Relaxed structures: Zr2Sn3Se10

Biaxial strain was applied to Zr2Sn3Se10 in the (100) plane. Positive strain is tensile. Indices refer to the conventional cell of the ordered crystal (C2/m). The atoms and the rest of the lattice relaxed, so that the only stress is the imposed one.

Zr2Sn3Se10 (C2/m), relaxed in r2SCAN+rVV10 (VASP):
{"group": "C2/m", "cell": {"a": 14.282, "b": 3.808, "c": 14.575, "beta": 93.91}, "sites": [["Se", "4i", 0.0338, 0.5, 0.1828], ["Se", "4i", 0.066, 0, 0.6182], ["Se", "4i", 0.1328, 0, 0.9838], ["Se", "4i", 0.1686, 0.5, 0.4174], ["Se", "4i", 0.23, 0.5, 0.7808], ["Sn", "2d", 0, 0.5, 0.5], ["Sn", "4i", 0.2019, 0.5, 0.101], ["Zr", "4i", 0.1028, 0, 0.3003]]}

Zr2Sn3Se10 (C2/m), +1% biaxial strain in the (100) plane, relaxed in PBE+D3(BJ) (VASP):
{"group": "C2/m", "cell": {"a": 13.697, "b": 3.828, "c": 14.661, "beta": 96.0}, "sites": [["Se", "4i", 0.0272, 0.5, 0.1816], ["Se", "4i", 0.073, 0, 0.6218], ["Se", "4i", 0.1264, 0, 0.9815], ["Se", "4i", 0.1735, 0.5, 0.4162], ["Se", "4i", 0.2274, 0.5, 0.7771], ["Sn", "2d", 0, 0.5, 0.5], ["Sn", "4i", 0.2018, 0.5, 0.1008], ["Zr", "4i", 0.099, 0, 0.3004]]}

Zr2Sn3Se10 (C2/m), +2% biaxial strain in the (100) plane, relaxed in PBE+D3(BJ) (VASP):
{"group": "C2/m", "cell": {"a": 13.556, "b": 3.866, "c": 14.806, "beta": 95.77}, "sites": [["Se", "4i", 0.0269, 0.5, 0.1834], ["Se", "4i", 0.0733, 0, 0.6206], ["Se", "4i", 0.1257, 0, 0.9824], ["Se", "4i", 0.1739, 0.5, 0.4144], ["Se", "4i", 0.2271, 0.5, 0.779], ["Sn", "2d", 0, 0.5, 0.5], ["Sn", "4i", 0.2012, 0.5, 0.1004], ["Zr", "4i", 0.0993, 0, 0.3005]]}

Zr2Sn3Se10 (C2/m), +3% biaxial strain in the (100) plane, relaxed in PBE+D3(BJ) (VASP):
{"group": "C2/m", "cell": {"a": 13.421, "b": 3.903, "c": 14.952, "beta": 95.45}, "sites": [["Se", "4i", 0.0264, 0.5, 0.185], ["Se", "4i", 0.0736, 0, 0.6194], ["Se", "4i", 0.1251, 0, 0.9829], ["Se", "4i", 0.1742, 0.5, 0.4124], ["Se", "4i", 0.2274, 0.5, 0.7812], ["Sn", "2d", 0, 0.5, 0.5], ["Sn", "4i", 0.2001, 0.5, 0.0998], ["Zr", "4i", 0.0993, 0, 0.3006]]}

Zr2Sn3Se10 (C2/m), +3% biaxial strain in the (100) plane, relaxed in r2SCAN+rVV10 (VASP):
{"group": "C2/m", "cell": {"a": 13.985, "b": 3.923, "c": 15.032, "beta": 91.8}, "sites": [["Se", "4i", 0.035, 0.5, 0.1902], ["Se", "4i", 0.0654, 0, 0.6123], ["Se", "4i", 0.1322, 0, 0.9894], ["Se", "4i", 0.17, 0.5, 0.4116], ["Se", "4i", 0.2282, 0.5, 0.7881], ["Sn", "2d", 0, 0.5, 0.5], ["Sn", "4i", 0.2014, 0.5, 0.1006], ["Zr", "4i", 0.1056, 0, 0.3009]]}

Zr2Sn3Se10 (C2/m), +3% biaxial strain in the (100) plane, other dimensions held, relaxed in PBE+D3(BJ) (VASP):
{"group": "C2/m", "cell": {"a": 13.848, "b": 3.903, "c": 14.951, "beta": 96.39}, "sites": [["Se", "4i", 0.0303, 0.5, 0.1835], ["Se", "4i", 0.0699, 0, 0.6207], ["Se", "4i", 0.1285, 0, 0.9824], ["Se", "4i", 0.1709, 0.5, 0.4143], ["Se", "4i", 0.2303, 0.5, 0.7793], ["Sn", "2d", 0, 0.5, 0.5], ["Sn", "4i", 0.2014, 0.5, 0.1002], ["Zr", "4i", 0.0994, 0, 0.3004]]}
